Relaxed structures: ZnS

In ZnS, a fraction x of the Zn atoms was replaced by Cd. Every composition used one cell of 16 atoms with 8 of these sites, and the atoms and the lattice relaxed.

ZnS (P63mc), relaxed in PBEsol (VASP):
{"group": "P6_3mc", "cell": {"a": 3.786, "c": 12.399}, "sites": [["S", "2a", 0, 0, 0.3128], ["S", "2b", "1/3", "2/3", 0.5624], ["Zn", "2a", 0, 0, 0.4998], ["Zn", "2b", "1/3", "2/3", 0.7499]]}

Zn5Cd3S8 (Cm), relaxed in PBEsol (VASP):
{"group": "Cm", "cell": {"a": 26.519, "b": 3.89, "c": 6.797, "beta": 104.71}, "sites": [["Cd", "2a", 0.0013, 0, 0.0022], ["Cd", "2a", 0.1261, 0, 0.785], ["Cd", "2a", 0.2503, 0, 0.2552], ["S", "2a", 0.0861, 0.5, 0.5703], ["S", "2a", 0.0989, 0, 0.1138], ["S", "2a", 0.2154, 0.5, 0.4086], ["S", "2a", 0.2241, 0, 0.875], ["S", "2a", 0.3455, 0.5, 0.8442], ["S", "2a", 0.3481, 0, 0.3474], ["S", "2a", 0.4651, 0, 0.7807], ["S", "2a", 0.4654, 0.5, 0.3092], ["Zn", "2a", 0.1248, 0.5, 0.3018], ["Zn", "2a", 0.2544, 0.5, 0.7546], ["Zn", "2a", 0.3746, 0, 0.706], ["Zn", "2a", 0.3747, 0.5, 0.2058], ["Zn", "2a", 0.4953, 0, 0.4902]]}

Zn3Cd5S8 (Cm), relaxed in PBEsol (VASP):
{"group": "Cm", "cell": {"a": 27.062, "b": 3.975, "c": 6.941, "beta": 104.64}, "sites": [["Cd", "2a", 0.0001, 0, 0.9985], ["Cd", "2a", 0.1237, 0, 0.7877], ["Cd", "2a", 0.2471, 0, 0.2564], ["Cd", "2a", 0.2549, 0.5, 0.749], ["Cd", "2a", 0.3764, 0.5, 0.2111], ["S", "2a", 0.0884, 0.5, 0.5738], ["S", "2a", 0.0963, 0, 0.1114], ["S", "2a", 0.2101, 0.5, 0.386], ["S", "2a", 0.2197, 0, 0.8863], ["S", "2a", 0.3432, 0, 0.3622], ["S", "2a", 0.3511, 0.5, 0.8326], ["S", "2a", 0.4673, 0, 0.7794], ["S", "2a", 0.4725, 0.5, 0.3204], ["Zn", "2a", 0.1212, 0.5, 0.2935], ["Zn", "2a", 0.3783, 0, 0.7045], ["Zn", "2a", 0.4996, 0, 0.4972]]}

ZnCd7S8 (Cm), relaxed in PBEsol (VASP):
{"group": "Cm", "cell": {"a": 27.619, "b": 4.075, "c": 7.075, "beta": 104.82}, "sites": [["Cd", "2a", 0.0012, 0.5, 0.4964], ["Cd", "2a", 0.004, 0, 0.0081], ["Cd", "2a", 0.1243, 0, 0.7922], ["Cd", "2a", 0.247, 0, 0.2517], ["Cd", "2a", 0.2488, 0.5, 0.7437], ["Cd", "2a", 0.3731, 0.5, 0.2057], ["Cd", "2a", 0.3775, 0, 0.7107], ["S", "2a", 0.0956, 0.5, 0.5777], ["S", "2a", 0.0988, 0, 0.1165], ["S", "2a", 0.2122, 0.5, 0.3794], ["S", "2a", 0.2186, 0, 0.8854], ["S", "2a", 0.3415, 0, 0.3454], ["S", "2a", 0.3432, 0.5, 0.8395], ["S", "2a", 0.4676, 0.5, 0.2993], ["S", "2a", 0.4719, 0, 0.8051], ["Zn", "2a", 0.1248, 0.5, 0.2933]]}

CdS (Cmc21), relaxed in PBEsol (VASP):
{"group": "Cmc2_1", "cell": {"a": 4.128, "b": 7.147, "c": 13.456}, "sites": [["Cd", "4a", 0, 0.0001, 0.0003], ["Cd", "4a", 0, 0.3337, 0.2501], ["S", "4a", 0, 0.0003, 0.3124], ["S", "4a", 0, 0.3335, 0.0622]]}
